Relaxed structures: MgHgSi2P4

In MgHgSi2P4, every Si atom was replaced by Sn or Pb. Each began in the structure of MgHgSi2P4, and the atoms and the lattice relaxed within its symmetry.

MgHgSi2P4 (I-4), relaxed in LDA (SIESTA):
{"group": "I-4", "cell": {"a": 5.621, "c": 10.379}, "sites": [["Hg", "2d", 0, 0.5, 0.75], ["Mg", "2a", 0, 0, 0], ["P", "8g", 0.21, 0.252, 0.3764], ["Si", "2b", 0, 0, 0.5], ["Si", "2c", 0, 0.5, 0.25]]}

MgHgSn2P4 (I-4), relaxed in LDA (SIESTA):
{"group": "I-4", "cell": {"a": 5.848, "c": 11.496}, "sites": [["Hg", "2d", 0, 0.5, 0.75], ["Mg", "2a", 0, 0, 0], ["P", "8g", 0.2489, 0.7493, 0.1244], ["Sn", "2b", 0, 0, 0.5], ["Sn", "2c", 0, 0.5, 0.25]]}

MgHgPb2P4 (I-4), relaxed in LDA (SIESTA):
{"group": "I-4", "cell": {"a": 5.921, "c": 11.858}, "sites": [["Hg", "2d", 0, 0.5, 0.75], ["Mg", "2a", 0, 0, 0], ["P", "8g", 0.2369, 0.2497, 0.8751], ["Pb", "2b", 0, 0, 0.5], ["Pb", "2c", 0, 0.5, 0.25]]}
